Relaxed structures: ZrTi2V

In ZrTi2V, a fraction x of the Ti atoms was replaced by Mn. Every composition used one cell of 16 atoms with 8 of these sites, and the atoms and the lattice relaxed.

ZrTi2V (P4/mmm), relaxed in PBEsol (VASP):
{"group": "P4/mmm", "cell": {"a": 3.2, "c": 6.638}, "sites": [["Ti", "2h", 0.5, 0.5, 0.2926], ["V", "1b", 0, 0, 0.5], ["Zr", "1a", 0, 0, 0]]}

ZrMn2V (P4/mmm), spin-polarized, relaxed in PBEsol (VASP):
{"group": "P4/mmm", "cell": {"a": 2.974, "c": 6.09}, "sites": [["Mn", "2h", 0.5, 0.5, 0.277], ["V", "1b", 0, 0, 0.5], ["Zr", "1a", 0, 0, 0]]}
